Relaxed structures: Sr4HgCdGe2

Hydrostatic pressure was applied to Sr4HgCdGe2. The atoms and the lattice relaxed at each pressure.

Sr4HgCdGe2 (R-3m), at 1 GPa, relaxed in PBEsol (VASP):
{"group": "R-3m", "cell": {"a": 5.415, "c": 26.537}, "sites": [["Cd", "3b", 0, 0, 0.5], ["Ge", "6c", 0, 0, 0.2491], ["Hg", "3a", 0, 0, 0], ["Sr", "6c", 0, 0, 0.1243], ["Sr", "6c", 0, 0, 0.3742]]}

Sr4HgCdGe2 (R-3m), at 2 GPa, relaxed in PBEsol (VASP):
{"group": "R-3m", "cell": {"a": 5.373, "c": 26.318}, "sites": [["Cd", "3b", 0, 0, 0.5], ["Ge", "6c", 0, 0, 0.2491], ["Hg", "3a", 0, 0, 0], ["Sr", "6c", 0, 0, 0.1243], ["Sr", "6c", 0, 0, 0.3742]]}

Sr4HgCdGe2 (R-3m), at 4 GPa, relaxed in PBEsol (VASP):
{"group": "R-3m", "cell": {"a": 5.299, "c": 25.979}, "sites": [["Cd", "3b", 0, 0, 0.5], ["Ge", "6c", 0, 0, 0.249], ["Hg", "3a", 0, 0, 0], ["Sr", "6c", 0, 0, 0.1243], ["Sr", "6c", 0, 0, 0.3742]]}
